Relaxed structures: Al7P4As3

The amount of Sn in Al7P4As3 was varied, by putting it in place of one P atom (site 1 of 4) in cells of 42 and 14 atoms. In each cell the atoms and the lattice relaxed.

Sn substituting for P (site 1 of 4) in Al7P4As3 (R3m), 8.33% Sn, spin-polarized, relaxed in PBE (VASP):
42
Lattice="5.9791 -3.452 0.0032 5.9784 3.4508 0.0016 -1.9839 1.1454 22.7806" pbc="T T T"
Al -0.008 0.005 0.09
Al 3.988 -0.014 0.093
Al 7.984 0.004 0.094
P -0.005 0.003 2.479
P 3.987 -0.012 2.481
P 7.982 0.003 2.483
Al 3.989 -2.303 3.245
Al 1.995 1.15 3.221
Al 5.98 1.148 3.222
As 3.99 -2.303 5.72
As 5.98 1.148 5.704
As 1.995 1.15 5.702
Al 1.993 -1.15 6.565
Al 5.984 -1.151 6.574
Al 3.988 2.296 6.573
P 1.995 -1.152 8.949
P 5.983 -1.152 8.962
P 3.988 2.298 8.961
Al 0.005 -0.003 9.706
Al 3.985 -0.005 9.707
Al 7.975 0.002 9.708
As 0.017 -0.01 12.184
As 3.976 -0.011 12.184
As 7.976 0.013 12.186
Al 5.964 1.137 13.048
Al 1.997 1.17 13.046
Al 4.007 -2.314 13.052
P 4.015 -2.318 15.437
P 5.956 1.132 15.432
P 1.997 1.179 15.431
Al 1.994 -1.151 16.067
Al 5.984 -1.153 16.242
Al 3.99 2.297 16.24
Sn 2.002 -1.156 18.701
P 5.991 -1.156 18.659
P 3.995 2.293 18.658
Al 7.983 -0.191 19.525
Al -0.156 0.09 19.518
Al 4.156 0.085 19.523
As -0.009 0.005 22.003
As 4.019 0.006 22.008
As 7.983 -0.032 22.009

Sn substituting for P (site 1 of 4) in Al7P4As3 (R3m), 25% Sn, spin-polarized, relaxed in PBE (VASP):
14
Lattice="-3.9846 0 0 1.9923 -3.4508 0 1.9923 1.1503 23.5415" pbc="T T T"
Al 0 0 0.33
P 0 0 2.715
Al 0 -2.301 3.47
As 0 -2.301 5.944
Al -1.992 -1.15 6.809
P -1.992 -1.15 9.192
Al 0 0 9.946
As 0 0 12.421
Al 0 -2.301 13.285
P 0 -2.301 15.67
Al 1.992 -1.15 16.431
Sn 1.992 -1.15 19.144
Al 0 0 20.543
As 0 0 23.004
